Relaxed structures: LiSrP

One point defect at a time was put into LiSrP: P vacancy; Sr vacancy; P interstitial. The perfect cell has 24 atoms. Its lattice was held, and the atoms relaxed.

LiSrP (P63/mmc), relaxed in r2SCAN (our DFT code):
{"group": "P6_3/mmc", "cell": {"a": 4.374, "c": 8.049}, "sites": [["Li", "2d", "1/3", "2/3", 0.75], ["P", "2c", "1/3", "2/3", 0.25], ["Sr", "2a", 0, 0, 0]]}

LiSrP (P63/mmc), relaxed in SOGGA (VASP):
{"group": "P6_3/mmc", "cell": {"a": 4.339, "c": 7.874}, "sites": [["Li", "2c", "1/3", "2/3", 0.25], ["P", "2d", "1/3", "2/3", 0.75], ["Sr", "2a", 0, 0, 0]]}

A neutral P vacancy in LiSrP (P63/mmc), 24-atom cell, spin-polarized, relaxed in r2SCAN (our DFT code):
{"group": "P-6m2", "cell": {"a": 8.747, "c": 8.049}, "sites": [["Li", "1b", 0, 0, 0.5], ["Li", "1e", "2/3", "1/3", 0], ["Li", "3j", 0.1692, 0.3384, 0], ["Li", "3k", 0.0024, 0.5012, 0.5], ["P", "1a", 0, 0, 0], ["P", "3j", 0.0021, 0.501, 0], ["P", "3k", 0.166, 0.332, 0.5], ["Sr", "2h", "1/3", "2/3", 0.2503], ["Sr", "6n", 0.329, 0.1645, 0.2429]]}

A neutral P vacancy in LiSrP (P63/mmc), 24-atom cell, spin-polarized, relaxed in PBEsol (our DFT code):
{"group": "P-6m2", "cell": {"a": 8.682, "c": 7.908}, "sites": [["Li", "1b", 0, 0, 0.5], ["Li", "1e", "2/3", "1/3", 0], ["Li", "3j", 0.1686, 0.3371, 0], ["Li", "3k", 0.0042, 0.5021, 0.5], ["P", "1a", 0, 0, 0], ["P", "3j", 0.5008, 0.0017, 0], ["P", "3k", 0.1657, 0.3315, 0.5], ["Sr", "2h", "1/3", "2/3", 0.2493], ["Sr", "6n", 0.3256, 0.1628, 0.2443]]}

A neutral P vacancy in LiSrP (P63/mmc), 24-atom cell, spin-polarized, relaxed in SOGGA (VASP):
{"group": "P-6m2", "cell": {"a": 8.677, "c": 7.874}, "sites": [["Li", "1b", 0, 0, 0.5], ["Li", "1e", "2/3", "1/3", 0], ["Li", "3j", 0.1685, 0.3371, 0], ["Li", "3k", 0.0029, 0.5015, 0.5], ["P", "1a", 0, 0, 0], ["P", "3j", 0.5009, 0.0018, 0], ["P", "3k", 0.1657, 0.3315, 0.5], ["Sr", "2h", "1/3", "2/3", 0.2496], ["Sr", "6n", 0.3254, 0.1627, 0.2443]]}

A neutral P vacancy in LiSrP (P63/mmc), 24-atom cell, spin-polarized, relaxed in LDA (SIESTA) (doubtful):
{"group": "P-6m2", "cell": {"a": 8.616, "c": 7.789}, "sites": [["Li", "1b", 0, 0, 0.5], ["Li", "1e", "2/3", "1/3", 0], ["Li", "3j", 0.1691, 0.3382, 0], ["Li", "3k", 0.5025, 0.0049, 0.5], ["P", "1a", 0, 0, 0], ["P", "3j", 0.501, 0.0019, 0], ["P", "3k", 0.1656, 0.3313, 0.5], ["Sr", "2h", "1/3", "2/3", 0.2518], ["Sr", "6n", 0.3236, 0.1618, 0.2439]]}

A neutral Sr vacancy in LiSrP (P63/mmc), 24-atom cell, relaxed in r2SCAN (our DFT code):
{"group": "P-3m1", "cell": {"a": 8.747, "c": 8.049}, "sites": [["Li", "2d", "1/3", "2/3", 0.2439], ["Li", "6i", 0.1341, 0.2681, 0.8245], ["P", "2d", "1/3", "2/3", 0.7631], ["P", "6i", 0.1719, 0.3437, 0.2479], ["Sr", "1b", 0, 0, 0.5], ["Sr", "3e", 0, 0.5, 0], ["Sr", "3f", 0, 0.5, 0.5]]}

A neutral Sr vacancy in LiSrP (P63/mmc), 24-atom cell, relaxed in PBEsol (our DFT code):
{"group": "P-3m1", "cell": {"a": 8.682, "c": 7.908}, "sites": [["Li", "2d", "1/3", "2/3", 0.2416], ["Li", "6i", 0.1332, 0.2663, 0.8332], ["P", "2d", "1/3", "2/3", 0.7632], ["P", "6i", 0.1718, 0.3436, 0.2458], ["Sr", "1b", 0, 0, 0.5], ["Sr", "3e", 0, 0.5, 0], ["Sr", "3f", 0, 0.5, 0.5]]}

A neutral Sr vacancy in LiSrP (P63/mmc), 24-atom cell, relaxed in SOGGA (VASP):
{"group": "P-3m1", "cell": {"a": 8.677, "c": 7.874}, "sites": [["Li", "2d", "1/3", "2/3", 0.2402], ["Li", "6i", 0.1329, 0.2657, 0.8374], ["P", "2d", "1/3", "2/3", 0.7633], ["P", "6i", 0.1717, 0.3433, 0.2447], ["Sr", "1b", 0, 0, 0.5], ["Sr", "3e", 0, 0.5, 0], ["Sr", "3f", 0, 0.5, 0.5]]}

A neutral Sr vacancy in LiSrP (P63/mmc), 24-atom cell, relaxed in LDA (SIESTA):
{"group": "P-3m1", "cell": {"a": 8.616, "c": 7.789}, "sites": [["Li", "2d", "1/3", "2/3", 0.2395], ["Li", "6i", 0.1327, 0.2654, 0.8404], ["P", "2d", "1/3", "2/3", 0.763], ["P", "6i", 0.1716, 0.3432, 0.2445], ["Sr", "1b", 0, 0, 0.5], ["Sr", "3e", 0, 0.5, 0], ["Sr", "3f", 0, 0.5, 0.5]]}

A neutral P interstitial in LiSrP (P63/mmc), 24-atom cell, relaxed in r2SCAN (our DFT code):
25
Lattice="0 0 -8.0486 4.3736 -7.5752 0 -4.3736 -7.5752 0" pbc="T T T"
Sr -2.019 -3.737 -8.03
Sr 2.1 -3.738 -8.031
Sr 0.04 -0.17 -8.03
Li 0.04 -12.649 -6.1
P 0.04 -10.093 -6.118
Li -2.049 -8.804 -6.119
Li 2.129 -8.805 -6.118
P -2.12 -6.351 -6.117
P 2.201 -6.351 -6.118
Li 0.04 -5.186 -6.119
P 0.04 -2.548 -6.119
Sr -2.013 -3.734 -4.2
Sr 2.093 -3.733 -4.2
Sr 0.04 -0.177 -4.2
Sr 0.04 -7.598 -4.03
P 0.039 -12.648 -3.164
Li 0.04 -10.273 -2.095
P -2.168 -8.873 -2.093
P 2.248 -8.873 -2.093
Li -2.276 -6.261 -2.095
Li 2.357 -6.261 -2.095
P 0.04 -5.048 -2.093
Li 0.04 -2.548 -2.085
P 0.041 -12.649 -1.039
Sr 0.04 -7.598 -0.157

A neutral P interstitial in LiSrP (P63/mmc), 24-atom cell, relaxed in PBEsol (our DFT code):
25
Lattice="0 0 -7.9078 4.341 -7.5188 0 -4.341 -7.5188 0" pbc="T T T"
Sr -2.003 -3.71 -7.893
Sr 2.083 -3.709 -7.893
Sr 0.041 -0.17 -7.893
Li 0.04 -12.554 -5.999
P 0.04 -10.026 -6.011
Li -2.04 -8.743 -6.01
Li 2.12 -8.743 -6.014
P -2.111 -6.3 -6.01
P 2.191 -6.3 -6.011
Li 0.04 -5.14 -6.01
P 0.04 -2.529 -6.012
Sr -1.997 -3.705 -4.123
Sr 2.076 -3.705 -4.123
Sr 0.039 -0.178 -4.123
Sr 0.041 -7.542 -3.961
P 0.039 -12.554 -3.132
Li 0.04 -10.2 -2.057
P -2.149 -8.806 -2.056
P 2.229 -8.806 -2.055
Li -2.262 -6.213 -2.059
Li 2.342 -6.213 -2.057
P 0.04 -5.014 -2.056
Li 0.04 -2.529 -2.046
P 0.04 -12.555 -0.998
Sr 0.039 -7.541 -0.153

A neutral P interstitial in LiSrP (P63/mmc), 24-atom cell, relaxed in SOGGA (VASP):
25
Lattice="0 0 -7.8745 4.3386 -7.5147 0 -4.3386 -7.5147 0" pbc="T T T"
Sr -1.999 -3.705 -7.863
Sr 2.078 -3.705 -7.863
Sr 0.04 -0.173 -7.863
Li 0.04 -12.547 -5.984
P 0.04 -10.024 -5.984
Li -2.043 -8.74 -5.985
Li 2.122 -8.74 -5.984
P -2.113 -6.295 -5.985
P 2.193 -6.295 -5.984
Li 0.04 -5.133 -5.985
P 0.04 -2.528 -5.985
Sr -1.998 -3.705 -4.106
Sr 2.079 -3.705 -4.106
Sr 0.04 -0.174 -4.106
Sr 0.04 -7.538 -3.945
P 0.042 -12.549 -3.113
Li 0.04 -10.196 -2.048
P -2.147 -8.8 -2.047
P 2.227 -8.8 -2.048
Li -2.263 -6.208 -2.046
Li 2.342 -6.209 -2.048
P 0.04 -5.012 -2.047
Li 0.04 -2.528 -2.047
P 0.038 -12.547 -0.983
Sr 0.04 -7.538 -0.15

A neutral P interstitial in LiSrP (P63/mmc), 24-atom cell, relaxed in LDA (SIESTA):
25
Lattice="0 0 -7.7886 4.3078 -7.4613 0 -4.3078 -7.4613 0" pbc="T T T"
Sr -1.983 -3.677 -7.781
Sr 2.061 -3.677 -7.779
Sr 0.039 -0.174 -7.781
Li 0.04 -12.458 -5.919
P 0.04 -9.953 -5.919
Li -2.03 -8.679 -5.919
Li 2.109 -8.679 -5.919
P -2.099 -6.25 -5.921
P 2.178 -6.25 -5.919
Li 0.04 -5.094 -5.919
P 0.04 -2.51 -5.919
Sr -1.981 -3.677 -4.059
Sr 2.063 -3.678 -4.057
Sr 0.04 -0.176 -4.059
Sr 0.039 -7.484 -3.904
P 0.043 -12.46 -3.095
Li 0.04 -10.126 -2.025
P -2.13 -8.737 -2.025
P 2.209 -8.737 -2.025
Li -2.249 -6.163 -2.025
Li 2.328 -6.163 -2.025
P 0.039 -4.979 -2.025
Li 0.04 -2.51 -2.024
P 0.037 -12.457 -0.956
Sr 0.04 -7.484 -0.147
